Relaxed structures: W2MoSi6

In W2MoSi6, one W atom in 8 was replaced by V or Ta. All runs used one cell of 36 atoms, in which the atoms and the lattice relaxed.

V substituting for W in W2MoSi6 (C222), 1 in 8, relaxed in PBEsol (GPAW):
36
Lattice="-4.5837 -0.0014 -6.5517 4.5837 0.0014 -6.5517 -4.586 -7.948 0" pbc="T T T"
Si -3.423 -4.62 -12.006
Si -1.099 -0.665 -12.005
Si 0.017 -1.316 -9.865
Si -4.584 -6.653 -9.827
Si -2.296 -5.267 -9.828
Mo -4.583 -3.975 -9.823
Si -2.297 -2.681 -9.825
Mo -2.294 -0.001 -9.823
Si 1.168 -3.326 -7.654
Si 1.123 -0.647 -7.654
Si -5.712 -7.303 -7.647
Si -1.13 -7.301 -7.647
W -3.437 -5.96 -7.64
Si -5.75 -4.62 -7.647
Si -1.166 -4.62 -7.647
Si -3.427 -3.303 -7.613
W -1.142 -1.985 -7.649
Si -3.449 -0.672 -7.613
Si -8.044 -7.338 -5.457
Si -3.456 -7.302 -5.455
W -5.731 -5.962 -5.46
W -1.148 -5.96 -5.459
Si -3.419 -4.585 -5.457
Si -5.723 -3.311 -5.455
Si -1.194 -3.309 -5.453
V -3.438 -1.988 -5.462
W 1.145 -1.986 -5.462
Si -1.153 -0.665 -5.455
Mo -6.876 -7.947 -3.276
Si -4.583 -6.655 -3.277
Si -2.295 -5.269 -3.275
Mo -4.587 -3.976 -3.276
Si -2.31 -2.658 -3.314
Si 0.004 -1.293 -3.273
W -3.442 -5.962 -1.088
W -1.151 -1.989 -1.098

Ta substituting for W in W2MoSi6 (C222), 1 in 8, relaxed in PBEsol (GPAW):
36
Lattice="-4.5988 0.003 -6.5716 4.5988 -0.003 -6.5716 -4.5936 -7.9799 0" pbc="T T T"
Si -3.462 -7.324 -12.052
Si -3.431 -4.64 -12.042
Si -1.171 -3.345 -12.044
Si -1.136 -0.644 -12.034
Si -4.596 -6.676 -9.858
Si -2.291 -5.297 -9.859
Si -2.296 -2.689 -9.854
Si -0.007 -1.294 -9.851
Mo -4.586 -3.997 -9.848
Si -5.722 -7.329 -7.672
Si -1.13 -7.328 -7.673
W -3.44 -5.997 -7.67
Si -5.767 -4.638 -7.672
Si -1.162 -4.645 -7.673
Si -3.423 -3.354 -7.675
Si 1.165 -3.34 -7.674
W -1.137 -1.995 -7.668
Si 1.137 -0.653 -7.674
Si -3.473 -0.633 -7.675
Si -3.46 -7.33 -5.471
W -5.745 -5.983 -5.485
W -1.146 -5.986 -5.476
Si -3.428 -4.646 -5.48
Si -1.16 -3.346 -5.463
Ta -3.448 -1.993 -5.479
W 1.151 -1.996 -5.473
Si -1.126 -0.645 -5.472
Mo -6.887 -7.967 -3.287
Mo -2.304 -7.973 -3.276
Si -4.599 -6.673 -3.287
Si -2.295 -5.294 -3.287
Mo -4.602 -4 -3.287
Si -2.29 -2.696 -3.28
Si -0.001 -1.301 -3.283
W -3.45 -5.973 -1.099
W -1.16 -1.995 -1.096
